Relaxed structures: K3BiAs6Se12

One point defect at a time was put into K3BiAs6Se12: Se vacancy (4-fold site); K interstitial; H interstitial. The perfect cell has 44 atoms. Its lattice was held, and the atoms relaxed.

A neutral Se vacancy (4-fold site) in K3BiAs6Se12 (P-3), 44-atom cell, relaxed in r2SCAN:
43
Lattice="9.8439 0 0 -4.9219 8.525 0 0 0 15.7871" pbc="T T T"
K 5.134 8.102 0.183
K 0.117 5.625 1.256
Se 6.998 3.468 1.538
Se 4.175 0.971 1.615
Se 3.478 4.63 1.566
Se 0.708 2.242 2.157
Se 2.484 8.165 2.246
As 5.518 4.892 2.822
As 6.172 1.603 2.869
As 2.945 2.661 2.883
Bi 9.729 0.049 3.919
As -0.654 3.859 4.927
As 1.884 6.024 4.912
As -1.369 7.135 4.931
Se 8.333 1.757 5.624
Se 2.314 0.448 5.671
Se 4.048 6.34 5.728
Se 0.637 7.715 6.151
K 4.843 2.913 6.338
Se 1.365 4.032 6.262
Se -2.162 5.227 6.28
K 0.036 0.023 7.98
K 0.003 5.683 9.176
Se 7.073 3.148 9.424
Se 4.163 0.799 9.538
Se 3.565 4.49 9.492
Se -3.27 6.677 10.135
Se 0.783 2.328 10.205
Se 2.537 8.006 10.154
As 6.179 1.336 10.804
As 3.034 2.525 10.849
As 5.644 4.62 10.769
Bi 4.935 8.496 11.903
As 1.91 5.957 12.874
As -1.227 7.105 12.905
As -0.669 3.772 12.974
Se 4.163 6.152 13.524
Se 2.387 0.406 13.609
Se 8.34 1.714 13.739
Se 1.416 3.973 14.219
Se 0.774 7.67 14.197
Se -2.122 5.289 14.28
K 4.956 2.817 14.506

A neutral Se vacancy (4-fold site) in K3BiAs6Se12 (P-3), 44-atom cell, relaxed in PBEsol:
43
Lattice="9.6622 0 0 -4.8311 8.3677 0 0 0 15.2106" pbc="T T T"
K 4.867 8.289 0.034
K 0.086 5.564 1.045
Se 4.051 0.903 1.598
Se 6.982 3.365 1.802
Se 3.463 4.624 1.832
Se 0.674 2.301 2.201
Se 2.366 7.859 2.172
As 6.031 1.453 2.978
As 2.929 2.546 3.016
As 5.464 4.74 3.231
Bi 4.788 8.201 3.732
As -0.627 3.673 4.452
As 1.848 5.877 4.515
As -1.367 6.887 4.611
Se 8.126 1.636 5.298
Se 2.282 0.421 5.375
Se 3.977 6.118 5.528
Se 1.378 3.823 5.85
Se 0.635 7.549 5.831
Se -2.19 5.037 5.952
K 4.777 2.745 6.389
K 0.042 0.058 7.674
K 0.017 5.549 8.577
Se 4.017 0.77 9.24
Se 7 3.071 9.155
Se 3.513 4.501 9.192
Se -3.084 6.581 9.812
Se 2.441 7.778 9.815
Se 0.711 2.413 9.857
As 5.552 4.56 10.522
As 6.053 1.311 10.558
As 2.973 2.515 10.587
Bi 0.027 0.005 11.423
As 1.9 5.889 12.24
As -0.659 3.797 12.291
As -1.188 7.063 12.265
Se 2.416 0.586 13.027
Se 7.993 1.779 13.037
Se 4.158 5.996 12.986
Se 1.384 3.87 13.609
Se 0.842 7.619 13.595
Se -2.133 5.292 13.657
K 4.892 2.891 14.26

A neutral K interstitial in K3BiAs6Se12 (P-3), 44-atom cell, relaxed in r2SCAN:
45
Lattice="9.8439 0 0 -4.9219 8.525 0 0 0 15.7871" pbc="T T T"
K 0.05 0.044 0.001
K 0.111 5.692 1.301
Se 7.255 3.143 1.356
Se 3.722 4.524 1.498
Se 4.34 0.811 1.551
Se -3.117 6.706 2.079
Se 0.946 2.33 2.216
Se 2.693 7.968 2.207
As 5.834 4.617 2.718
As 6.364 1.36 2.782
As 3.205 2.532 2.867
Bi -4.671 8.464 3.844
As 2.175 5.878 4.629
As -1 6.93 4.798
As -0.489 3.716 5.05
Se 2.779 0.433 5.244
Se 4.448 5.977 5.306
Se 8.607 1.598 5.864
Se 1.04 7.659 5.896
Se 1.664 3.987 6.134
K 5.334 2.761 6.229
Se -1.866 5.263 6.378
K 1.421 1.221 7.88
K 3.601 7.394 7.91
Se 6.889 3.351 9.412
K -0.313 5.853 9.561
Se 3.358 4.627 9.655
Se 3.981 0.955 9.894
Se -3.585 7.015 9.926
Se 0.574 2.637 10.483
Se 2.242 8.181 10.545
As 5.51 4.898 10.739
As 6.022 1.685 10.992
As 2.847 2.736 11.16
Bi 9.693 0.15 11.946
As 1.816 6.082 12.923
As -1.342 7.254 13.008
As -0.812 3.997 13.071
Se 2.328 0.646 13.583
Se 4.075 6.284 13.573
Se 8.139 1.908 13.711
Se 0.682 7.803 14.239
Se 1.299 4.09 14.292
Se -2.233 5.471 14.434
K 4.911 2.921 14.49

A neutral K interstitial in K3BiAs6Se12 (P-3), 44-atom cell, relaxed in PBEsol:
45
Lattice="9.6622 0 0 -4.8311 8.3677 0 0 0 15.2106" pbc="T T T"
K 0.049 0.043 0.001
K 0.116 5.57 1.102
Se 7.213 3.028 1.411
Se 4.244 0.762 1.54
Se 3.671 4.535 1.505
Se -2.912 6.573 2.083
Se 0.896 2.364 2.173
Se 2.621 7.717 2.179
As 5.746 4.52 2.789
As 6.246 1.311 2.856
As 3.167 2.491 2.902
Bi -4.58 8.327 3.741
As 2.119 5.83 4.34
As -0.981 6.86 4.407
As -0.458 3.678 4.639
Se 2.788 0.554 5.044
Se 4.406 5.804 5.092
Se 8.287 1.629 5.522
Se 1.03 7.562 5.701
Se 1.595 3.894 5.9
Se -1.992 5.212 5.898
K 5.124 2.727 6.473
K 1.3 1.19 7.592
K 3.629 7.266 7.621
K -0.195 5.728 8.741
Se 6.921 3.242 9.315
Se 3.334 4.56 9.312
Se 3.899 0.893 9.513
Se -3.359 6.827 9.69
Se 0.523 2.651 10.122
Se 2.141 7.901 10.169
As 5.387 4.777 10.573
As 5.91 1.594 10.806
As 2.81 2.625 10.873
Bi 9.509 0.128 11.472
As 1.762 5.963 12.311
As -0.817 3.934 12.425
As -1.317 7.144 12.358
Se 2.308 0.738 13.034
Se 4.033 6.09 13.04
Se 7.841 1.882 13.13
Se 1.258 3.919 13.709
Se 0.685 7.693 13.673
Se -2.284 5.427 13.803
K 4.813 2.885 14.111

A neutral H interstitial in K3BiAs6Se12 (P-3), 44-atom cell, spin-polarized, relaxed in r2SCAN:
45
Lattice="9.8439 0 0 -4.9219 8.525 0 0 0 15.7871" pbc="T T T"
K 4.816 8.51 0.132
K -0.061 5.686 1.258
Se 3.612 4.626 1.564
Se 4.076 0.885 1.661
Se 7.062 3.096 1.653
Se 0.757 2.472 2.215
Se -3.201 6.698 2.224
Se 2.366 7.954 2.414
As 2.986 2.668 2.906
As 5.647 4.697 2.919
As 6.055 1.354 3.029
Bi 0.159 0.147 4.032
As 2.023 6.25 4.653
As -1.137 7.076 4.829
As -0.725 3.91 4.958
Se 4.237 6.309 5.525
Se 8.217 1.798 5.628
Se 2.293 0.725 5.675
H 1.764 2.628 5.972
Se 0.82 7.728 6.117
Se -2.095 5.398 6.277
Se 1.299 4.106 6.368
K 5.002 2.901 6.585
K 9.821 0.006 7.892
K -0.032 5.71 9.294
Se 4.158 0.822 9.452
Se 7.057 3.208 9.508
Se 3.537 4.519 9.501
Se 0.761 2.314 10.144
Se -3.324 6.704 10.143
Se 2.519 8.041 10.133
As 6.135 1.345 10.8
As 3.003 2.512 10.797
As 5.59 4.661 10.826
Bi 9.827 0.006 11.872
As -0.692 3.867 12.893
As 1.88 6.023 12.9
As -1.277 7.182 12.926
Se 2.325 0.465 13.63
Se 8.223 1.82 13.579
Se 4.116 6.241 13.584
Se 1.364 4.021 14.207
Se -2.166 5.306 14.217
Se 0.726 7.723 14.231
K 4.902 2.837 14.543

A neutral H interstitial in K3BiAs6Se12 (P-3), 44-atom cell, spin-polarized, relaxed in PBEsol:
45
Lattice="9.6622 0 0 -4.8311 8.3677 0 0 0 15.2106" pbc="T T T"
K 0.017 0.044 0.055
K -0.039 5.58 1.009
Se 3.545 4.576 1.64
Se 4.008 0.797 1.672
Se 7.042 3.045 1.727
Se 0.713 2.482 2.241
Se -3.06 6.589 2.221
Se 2.379 7.756 2.282
As 2.981 2.557 2.968
As 6.028 1.322 3.115
As 5.542 4.623 3.056
Bi 0.108 0.076 3.836
As 1.951 6.046 4.295
As -1.168 7.006 4.524
As -0.759 3.837 4.553
Se 4.173 6.043 5.271
Se 2.372 0.613 5.442
Se 7.926 1.747 5.352
H 1.744 2.594 5.704
Se 0.872 7.567 5.843
Se -2.179 5.296 5.935
Se 1.184 4.005 6.087
K 4.875 2.824 6.573
K 4.754 8.35 7.6
K -0.078 5.648 8.821
Se 4.002 0.796 9.221
Se 3.455 4.536 9.223
Se 6.976 3.125 9.255
Se 0.664 2.384 9.81
Se -3.166 6.609 9.822
Se 2.397 7.808 9.844
As 6.006 1.334 10.599
As 2.912 2.511 10.573
As 5.477 4.603 10.59
Bi 9.64 0.028 11.429
As -0.7 3.81 12.254
As 1.87 5.899 12.263
As -1.224 7.085 12.257
Se 2.386 0.615 13.009
Se 7.938 1.807 13.027
Se 4.117 6.024 13.03
Se 1.331 3.869 13.603
Se -2.191 5.29 13.594
Se 0.793 7.623 13.611
K 4.85 2.803 14.204
